Relaxed structures: CdHgTe2

In CdHgTe2, every Te atom was replaced by S or Se. Each began in the structure of CdHgTe2, and the atoms and the lattice relaxed within its symmetry.

CdHgTe2 (R3m), relaxed in BLYP (SIESTA):
{"group": "R3m", "cell": {"a": 4.798, "c": 46.952}, "sites": [["Cd", "3a", 0, 0, 0.2498], ["Cd", "3a", 0, 0, 0.5003], ["Hg", "3a", 0, 0, 0.75], ["Hg", "3a", 0, 0, 0.9997], ["Te", "3a", 0, 0, 0.0623], ["Te", "3a", 0, 0, 0.3123], ["Te", "3a", 0, 0, 0.5627], ["Te", "3a", 0, 0, 0.8127]]}

CdHgS2 (R3m), relaxed in PBEsol (Quantum ESPRESSO):
{"group": "R3m", "cell": {"a": 4.146, "c": 40.539}, "sites": [["Cd", "3a", 0, 0, 0.2495], ["Cd", "3a", 0, 0, 0.5002], ["Hg", "3a", 0, 0, 0.7504], ["Hg", "3a", 0, 0, 0.9997], ["S", "3a", 0, 0, 0.0624], ["S", "3a", 0, 0, 0.3119], ["S", "3a", 0, 0, 0.5626], ["S", "3a", 0, 0, 0.8133]]}

CdHgS2 (R3m), relaxed in BLYP (SIESTA):
{"group": "R3m", "cell": {"a": 4.306, "c": 42.107}, "sites": [["Cd", "3a", 0, 0, 0.2494], ["Cd", "3a", 0, 0, 0.5003], ["Hg", "3a", 0, 0, 0.7505], ["Hg", "3a", 0, 0, 0.9995], ["S", "3a", 0, 0, 0.0624], ["S", "3a", 0, 0, 0.3117], ["S", "3a", 0, 0, 0.5626], ["S", "3a", 0, 0, 0.8136]]}

CdHgSe2 (R3m), relaxed in BLYP (SIESTA):
{"group": "R3m", "cell": {"a": 4.498, "c": 43.973}, "sites": [["Cd", "3a", 0, 0, 0.2495], ["Cd", "3a", 0, 0, 0.5004], ["Hg", "3a", 0, 0, 0.7504], ["Hg", "3a", 0, 0, 0.9994], ["Se", "3a", 0, 0, 0.0623], ["Se", "3a", 0, 0, 0.3118], ["Se", "3a", 0, 0, 0.5627], ["Se", "3a", 0, 0, 0.8134]]}
